Relaxed structures: InGa5As3Sb3

The amount of Hg in InGa5As3Sb3 was varied, by putting it in place of one Ga atom (site 4 of 5) in cells of 48, 24 and 12 atoms. In each cell the atoms and the lattice relaxed.

InGa5As3Sb3 (Cm), relaxed in r2SCAN (our DFT code):
{"group": "Cm", "cell": {"a": 21.863, "b": 4.23, "c": 7.326, "beta": 109.45}, "sites": [["As", "2a", 0.1256, 0.5, 0.6277], ["As", "2a", 0.2909, 0.5, 0.466], ["As", "2a", 0.455, 0, 0.7659], ["Ga", "2a", 0.005, 0.5, 0.5115], ["Ga", "2a", 0.1657, 0, 0.818], ["Ga", "2a", 0.1703, 0.5, 0.3545], ["Ga", "2a", 0.3278, 0.5, 0.1814], ["Ga", "2a", 0.3356, 0, 0.6505], ["In", "2a", 0.4948, 0.5, 0.9831], ["Sb", "2a", 0.1304, 0, 0.1317], ["Sb", "2a", 0.2932, 0, 0.954], ["Sb", "2a", 0.4558, 0.5, 0.3058]]}

InGa5As3Sb3 (Cm), relaxed in PBEsol (our DFT code):
{"group": "Cm", "cell": {"a": 21.821, "b": 4.216, "c": 7.308, "beta": 109.47}, "sites": [["As", "2a", 0.0447, 0.5, 0.2343], ["As", "2a", 0.2094, 0, 0.5335], ["As", "2a", 0.3743, 0, 0.3721], ["Ga", "2a", 0.1642, 0.5, 0.3499], ["Ga", "2a", 0.1726, 0, 0.8184], ["Ga", "2a", 0.3298, 0, 0.6451], ["Ga", "2a", 0.3342, 0.5, 0.1821], ["Ga", "2a", 0.4946, 0, 0.4884], ["In", "2a", 0.0051, 0, 0.0163], ["Sb", "2a", 0.0447, 0, 0.6946], ["Sb", "2a", 0.2066, 0.5, 0.0467], ["Sb", "2a", 0.3696, 0.5, 0.8687]]}

InGa5As3Sb3 (Cm), relaxed in N12 (VASP):
{"group": "Cm", "cell": {"a": 21.816, "b": 4.214, "c": 7.308, "beta": 109.44}, "sites": [["As", "2a", 0.1257, 0.5, 0.6276], ["As", "2a", 0.2907, 0.5, 0.4658], ["As", "2a", 0.4551, 0, 0.7662], ["Ga", "2a", 0.0055, 0.5, 0.5125], ["Ga", "2a", 0.1656, 0, 0.8178], ["Ga", "2a", 0.1702, 0.5, 0.3546], ["Ga", "2a", 0.3276, 0.5, 0.1816], ["Ga", "2a", 0.3356, 0, 0.6503], ["In", "2a", 0.4949, 0.5, 0.9834], ["Sb", "2a", 0.1302, 0, 0.1312], ["Sb", "2a", 0.2931, 0, 0.9535], ["Sb", "2a", 0.4556, 0.5, 0.3055]]}

InGa5As3Sb3 (Cm), relaxed in HSE06 (VASP):
{"group": "Cm", "cell": {"a": 21.856, "b": 4.23, "c": 7.328, "beta": 109.39}, "sites": [["As", "2a", 0.1256, 0.5, 0.6277], ["As", "2a", 0.2909, 0.5, 0.4658], ["As", "2a", 0.4552, 0, 0.7668], ["Ga", "2a", 0.005, 0.5, 0.5115], ["Ga", "2a", 0.1657, 0, 0.8183], ["Ga", "2a", 0.1703, 0.5, 0.3541], ["Ga", "2a", 0.3279, 0.5, 0.181], ["Ga", "2a", 0.3356, 0, 0.6505], ["In", "2a", 0.4947, 0.5, 0.9832], ["Sb", "2a", 0.1301, 0, 0.1314], ["Sb", "2a", 0.2932, 0, 0.9541], ["Sb", "2a", 0.4559, 0.5, 0.3056]]}

Hg substituting for Ga (site 4 of 5) in InGa5As3Sb3 (Cm), 5% Hg, relaxed in r2SCAN (our DFT code):
48
Lattice="8.5191 2.1142 6.9415 2.4404 8.4414 -6.9447 -2.4352 8.4421 6.9474" pbc="T T T"
Ga 1.293 6.337 -3.4
Ga 1.277 10.559 -3.384
As 3.648 6.349 -2.605
As 3.624 10.553 -2.574
Ga 4.077 8.442 -1.265
Ga 4.078 12.654 -1.253
Sb 6.532 8.433 -0.298
Sb 6.532 12.668 -0.295
Sb 2.551 4.211 0.91
Sb 2.555 8.439 0.915
Sb 2.538 12.666 0.919
Ga 6.751 6.308 1.257
Ga 6.744 10.553 1.267
Sb 9.245 10.562 2.106
Ga 2.844 2.114 2.499
Ga 2.876 6.32 2.46
Ga 2.883 10.552 2.466
Ga 2.875 14.787 2.456
As 5.251 6.298 3.215
As 5.252 10.555 3.233
As 5.248 14.812 3.213
As 5.146 2.113 3.363
Ga -1.117 6.331 3.552
Ga -1.096 10.543 3.565
As 1.227 6.305 4.357
As 1.251 10.566 4.373
Ga 5.775 8.411 4.488
Ga 5.766 12.698 4.488
Ga 5.754 4.215 4.556
Ga 5.756 16.892 4.557
As 8.109 4.221 5.306
As 8.106 8.445 5.31
As 8.09 12.665 5.318
As 8.11 16.889 5.308
Ga 1.647 8.423 5.664
Ga 1.651 12.692 5.671
Sb 4.106 8.394 6.541
Sb 4.109 12.721 6.547
In 8.463 6.33 6.822
In 8.465 10.553 6.835
In 8.452 14.78 6.824
Sb 0.117 8.459 7.855
Ga 4.301 6.357 8.194
Hg 4.241 10.554 8.24
Sb 6.799 6.342 9.05
Sb 6.872 10.559 9.086
Sb 6.813 14.766 9.065
In 6.03 10.557 13.769

Hg substituting for Ga (site 4 of 5) in InGa5As3Sb3 (Cm), 5% Hg, relaxed in PBEsol (our DFT code):
48
Lattice="8.4884 2.1042 6.9102 2.4359 8.419 -6.9239 -2.4348 8.417 6.9219" pbc="T T T"
Ga 1.296 6.32 -3.395
Ga 1.276 10.53 -3.378
As 3.638 6.33 -2.598
As 3.612 10.523 -2.567
Ga 4.068 8.418 -1.269
Ga 4.066 12.617 -1.255
Sb 6.516 8.407 -0.305
Sb 6.516 12.631 -0.303
Sb 2.543 4.197 0.903
Sb 2.551 8.414 0.905
Sb 2.528 12.629 0.909
Ga 6.717 6.289 1.247
Ga 6.711 10.52 1.256
Sb 9.208 10.53 2.085
Ga 2.858 6.302 2.45
Ga 2.856 14.743 2.443
Ga 2.824 2.107 2.489
Ga 2.865 10.522 2.453
As 5.226 6.278 3.204
As 5.226 10.523 3.221
As 5.221 14.768 3.2
As 5.125 2.104 3.344
Ga -1.11 6.313 3.534
Ga -1.095 10.513 3.545
As 1.223 6.288 4.344
As 1.242 10.533 4.355
Ga 5.736 4.202 4.535
Ga 5.756 8.387 4.466
Ga 5.745 12.659 4.464
Ga 5.736 16.841 4.532
As 8.087 4.204 5.278
As 8.082 8.417 5.282
As 8.063 12.625 5.29
As 8.085 16.838 5.275
Ga 1.637 8.401 5.643
Ga 1.639 12.655 5.646
Sb 4.095 8.375 6.518
Sb 4.093 12.673 6.522
In 8.432 6.309 6.791
In 8.44 10.52 6.801
In 8.42 14.735 6.79
Sb 0.11 8.433 7.825
Ga 4.271 6.338 8.161
Hg 4.213 10.524 8.212
Sb 6.766 6.319 9.006
Sb 6.835 10.522 9.033
Sb 6.777 14.72 9.018
In 6 10.521 13.714

Hg substituting for Ga (site 4 of 5) in InGa5As3Sb3 (Cm), 5% Hg, relaxed in N12 (VASP):
48
Lattice="8.4914 2.0996 6.9131 2.4349 8.4268 -6.9325 -2.4419 8.4226 6.925" pbc="T T T"
Ga 1.296 6.326 -3.396
Ga 1.258 10.538 -3.385
As 3.64 6.334 -2.602
As 3.6 10.532 -2.577
Ga 4.054 8.428 -1.276
Ga 4.053 12.627 -1.262
Sb 6.506 8.413 -0.316
Sb 6.506 12.636 -0.313
Sb 2.54 4.198 0.907
Sb 2.553 8.421 0.908
Sb 2.528 12.635 0.912
Ga 6.72 6.298 1.24
Ga 6.714 10.524 1.248
Sb 9.211 10.529 2.079
Ga 2.854 14.751 2.443
Ga 2.822 2.107 2.494
Ga 2.863 6.307 2.451
Ga 2.878 10.529 2.46
As 5.233 6.278 3.199
As 5.238 10.528 3.219
As 5.223 14.774 3.194
As 5.126 2.099 3.342
Ga -1.118 6.314 3.544
Ga -1.116 10.527 3.546
As 1.223 6.293 4.345
As 1.231 10.539 4.347
Ga 5.732 4.199 4.534
Ga 5.757 8.389 4.466
Ga 5.746 12.668 4.467
Ga 5.73 16.852 4.527
As 8.084 4.2 5.286
As 8.085 8.415 5.285
As 8.061 12.63 5.297
As 8.079 16.844 5.28
Ga 1.616 8.413 5.645
Ga 1.616 12.661 5.644
Sb 4.083 8.363 6.51
Sb 4.075 12.689 6.511
In 8.436 6.308 6.791
In 8.45 10.52 6.796
In 8.426 14.741 6.791
Sb 0.1 8.435 7.834
Ga 4.273 6.335 8.164
Hg 4.226 10.531 8.206
Sb 6.77 6.318 9.008
Sb 6.857 10.516 9.037
Sb 6.775 14.728 9.014
In 5.998 10.521 13.719

Hg substituting for Ga (site 4 of 5) in InGa5As3Sb3 (Cm), 5% Hg, relaxed in HSE06 (VASP):
48
Lattice="8.5271 2.1162 6.9447 2.4439 8.4373 -6.9455 -2.4322 8.4362 6.9483" pbc="T T T"
Ga 1.296 6.333 -3.398
Ga 1.283 10.553 -3.382
As 3.653 6.347 -2.604
As 3.633 10.549 -2.575
Ga 4.084 8.441 -1.262
Ga 4.086 12.65 -1.251
Sb 6.542 8.43 -0.299
Sb 6.543 12.662 -0.297
Sb 2.546 4.21 0.909
Sb 2.554 8.436 0.912
Sb 2.538 12.66 0.917
Ga 6.76 6.306 1.26
Ga 6.755 10.547 1.269
Sb 9.257 10.56 2.108
Ga 2.851 2.114 2.497
Ga 2.879 6.318 2.459
Ga 2.888 10.548 2.465
Ga 2.881 14.778 2.456
As 5.259 6.299 3.217
As 5.261 10.551 3.234
As 5.258 14.805 3.216
As 5.16 2.115 3.352
Ga -1.117 6.326 3.555
Ga -1.094 10.536 3.568
As 1.229 6.305 4.357
As 1.255 10.56 4.372
Ga 5.784 8.41 4.492
Ga 5.778 12.692 4.491
Ga 5.761 4.213 4.555
Ga 5.768 16.887 4.557
As 8.119 4.223 5.315
As 8.118 8.444 5.32
As 8.106 12.661 5.327
As 8.124 16.882 5.318
Ga 1.648 8.419 5.667
Ga 1.656 12.684 5.675
Sb 4.109 8.387 6.542
Sb 4.116 12.715 6.549
In 8.469 6.33 6.828
In 8.476 10.55 6.84
In 8.463 14.773 6.831
Sb 0.113 8.454 7.855
Ga 4.31 6.351 8.198
Hg 4.266 10.544 8.232
Sb 6.809 6.341 9.052
Sb 6.886 10.556 9.087
Sb 6.826 14.761 9.068
In 6.038 10.552 13.775

Hg substituting for Ga (site 4 of 5) in InGa5As3Sb3 (Cm), 10% Hg, relaxed in r2SCAN (our DFT code):
24
Lattice="-0.0034 8.3888 -0.0016 2.445 4.1948 -7.0135 -10.9947 -2.0928 0.0055" pbc="T T T"
Sb -5.966 2.109 -6.097
Sb -5.999 6.286 -6.095
Hg -1.822 4.202 -5.677
Ga -1.77 8.392 -5.71
Sb 0.806 4.185 -4.871
Sb 0.734 8.391 -4.887
Ga -5.71 4.198 -4.491
Ga -5.666 8.392 -4.532
As -3.391 4.199 -3.653
As -3.292 8.389 -3.747
Ga -9.658 0.007 -3.407
Ga -9.713 4.193 -3.416
As -7.378 4.209 -2.615
As -7.302 8.379 -2.609
Ga -2.765 2.113 -2.447
Ga -2.77 6.281 -2.445
As -0.414 2.094 -1.661
As -0.431 6.295 -1.652
Ga -6.921 2.118 -1.29
Ga -6.893 6.279 -1.282
Sb -4.455 2.149 -0.391
Sb -4.438 6.245 -0.383
In -0.063 4.193 -0.126
In -0.032 8.392 -0.116

Hg substituting for Ga (site 4 of 5) in InGa5As3Sb3 (Cm), 10% Hg, relaxed in PBEsol (our DFT code):
24
Lattice="-0.0075 8.3678 0.0013 2.4374 4.1807 -6.9873 -10.9724 -2.0822 0.0035" pbc="T T T"
Sb -5.952 2.105 -6.075
Sb -5.99 6.272 -6.075
Hg -1.829 4.192 -5.654
Ga -1.778 8.369 -5.687
Sb 0.787 4.17 -4.861
Sb 0.722 8.369 -4.87
Ga -5.709 4.191 -4.472
Ga -5.665 8.371 -4.511
As -3.297 8.367 -3.729
As -3.393 4.19 -3.635
Ga -9.632 0.008 -3.398
Ga -9.694 4.185 -3.407
As -7.368 4.201 -2.604
As -7.29 8.361 -2.595
Ga -2.753 2.102 -2.442
Ga -2.762 6.27 -2.435
As -0.408 2.089 -1.655
As -0.429 6.28 -1.642
Ga -6.909 2.115 -1.288
Ga -6.88 6.266 -1.278
Sb -4.445 2.145 -0.391
Sb -4.429 6.236 -0.378
In -0.063 4.181 -0.121
In -0.028 8.371 -0.11

Hg substituting for Ga (site 4 of 5) in InGa5As3Sb3 (Cm), 10% Hg, relaxed in N12 (VASP):
24
Lattice="-0.0012 8.3735 -0.0056 2.4405 4.1912 -6.9922 -10.9824 -2.0919 0.0022" pbc="T T T"
Sb -5.959 2.111 -6.077
Sb -5.989 6.277 -6.077
Hg -1.821 4.199 -5.686
Ga -1.756 8.38 -5.676
Sb 0.799 4.175 -4.865
Sb 0.744 8.378 -4.874
Ga -5.705 4.196 -4.472
Ga -5.658 8.381 -4.521
As -3.288 8.373 -3.731
As -3.386 4.192 -3.647
Ga -9.648 0.009 -3.4
Ga -9.715 4.18 -3.412
As -7.382 4.198 -2.615
As -7.293 8.369 -2.609
Ga -2.755 2.111 -2.446
Ga -2.758 6.269 -2.437
As -0.409 2.087 -1.651
As -0.427 6.279 -1.636
Ga -6.918 2.117 -1.291
Ga -6.901 6.268 -1.294
Sb -4.453 2.169 -0.403
Sb -4.449 6.206 -0.398
In -0.05 4.178 -0.126
In -0.02 8.376 -0.118

Hg substituting for Ga (site 4 of 5) in InGa5As3Sb3 (Cm), 20% Hg, relaxed in r2SCAN (our DFT code):
12
Lattice="-0.0037 4.1929 -0.0033 -2.4535 -0.0034 7.0411 11.0893 -2.1063 0.0178" pbc="T T T"
Sb 2.608 -0.003 0.92
Hg 6.819 2.093 1.337
Sb 9.443 2.08 2.178
Ga 2.884 2.093 2.525
As 5.218 2.091 3.382
Ga -1.136 2.091 3.621
As 1.211 2.093 4.413
Ga 5.859 -0.005 4.583
As 8.206 -0.014 5.401
Ga 1.655 -0.003 5.729
Sb 4.122 -0.01 6.579
In 8.605 2.083 6.951

Hg substituting for Ga (site 4 of 5) in InGa5As3Sb3 (Cm), 20% Hg, relaxed in PBEsol (our DFT code):
12
Lattice="-0.0047 4.1789 -0.004 -2.4457 -0.004 7.0004 11.0581 -2.1019 0.0193" pbc="T T T"
Sb 2.605 -0.005 0.912
Hg 6.782 2.087 1.333
Sb 9.396 2.069 2.155
Ga 2.87 2.084 2.512
As 5.198 2.083 3.367
Ga -1.128 2.083 3.592
As 1.206 2.085 4.387
Ga 5.852 -0.006 4.56
As 8.191 -0.019 5.371
Ga 1.659 -0.003 5.694
Sb 4.118 -0.01 6.552
In 8.587 2.071 6.915

Hg substituting for Ga (site 4 of 5) in InGa5As3Sb3 (Cm), 20% Hg, relaxed in N12 (VASP):
12
Lattice="-0.0033 4.1765 -0.0032 -2.444 -0.0035 7.0273 11.0814 -2.097 0.03" pbc="T T T"
Sb 2.599 -0.004 0.912
Hg 6.827 2.087 1.35
Sb 9.446 2.074 2.191
Ga 2.88 2.084 2.522
As 5.208 2.082 3.383
Ga -1.122 2.084 3.63
As 1.219 2.086 4.407
Ga 5.861 -0.007 4.574
As 8.203 -0.014 5.404
Ga 1.661 -0.002 5.721
Sb 4.124 -0.008 6.562
In 8.604 2.074 6.951

Hg substituting for Ga (site 4 of 5) in InGa5As3Sb3 (Cm), 20% Hg, relaxed in HSE06 (VASP):
12
Lattice="0.0004 4.1908 -0.0036 -2.4497 -0.0064 7.0498 11.0871 -2.0944 0.024" pbc="T T T"
Sb 2.597 0 0.922
Hg 6.843 2.097 1.35
Sb 9.456 2.09 2.19
Ga 2.885 2.095 2.524
As 5.222 2.095 3.385
Ga -1.133 2.091 3.627
As 1.216 2.092 4.421
Ga 5.864 0 4.585
As 8.207 -0.006 5.422
Ga 1.649 -0.003 5.74
Sb 4.122 -0.008 6.585
In 8.605 2.089 6.965
